Computed properties of TiSn3S4Se4 (Pm)

TiSn3S4Se4 was derived from MoSn3S4Se4 (Pm; itself made from SnS2 by substitution) by replacing Mo by Ti.

How was it computed?
We optimised the atoms and lattice with plane-wave r2SCAN+rVV10 in VASP, keeping the symmetry. For comparison we relaxed it with rev-vdW-DF2 (VASP).

Computing times, on virtual CPUs of a shared AMD EPYC server
Method | k-points | One run
r2SCAN+rVV10 (VASP) | 5×9×3 | 4.1 min on 16 CPUs
rev-vdW-DF2 (VASP) | 5×9×3 | 2.2 min on 8 CPUs
SCAN+rVV10 (VASP) | 5×9×3 | 5.5 min on 6 CPUs
One run is the wall time to compute the 12-atom cell from scratch, at fixed geometry with those k-points, plus any analysis of its bands, orbitals and charges, which differs between methods.

The formation energy's elemental references include the S8 molecule. The density of states is a broadened average over interpolated bands, and can be 20% or more from the value at the Fermi level itself.

Where are the atoms?
The crystal is monoclinic (Pm). Its primitive cell in POSCAR format:
TiSn3S4Se4
1.0
6.4511 0 -0.0207
0 3.6818 0
-0.04 0 12.1833
S Se Ti Sn
4 4 1 3
Direct
0.9984 0 0.9989
0.0054 0 0.4923
0.4999 0.5 0.9981
0.4933 0.5 0.491
0.6469 0 0.2519
0.8305 0.5 0.7459
0.1916 0.5 0.2557
0.3295 0 0.747
0.3326 0 0.3924
0.8432 0.5 0.3696
0.6647 0 0.878
0.1641 0.5 0.8791

What does the calculation predict?
Property | r2SCAN+rVV10 | rev-vdW-DF2
Formation energy (eV/atom) | −0.695 | −0.600
Volume per atom (Å³) | 24.11 | 24.09
Density of states within 0.4 eV of E_F (states/eV per atom) | 0.20 | 0.26

It has no band gap in r2SCAN+rVV10, and the states at the Fermi level are mainly Se p and S p.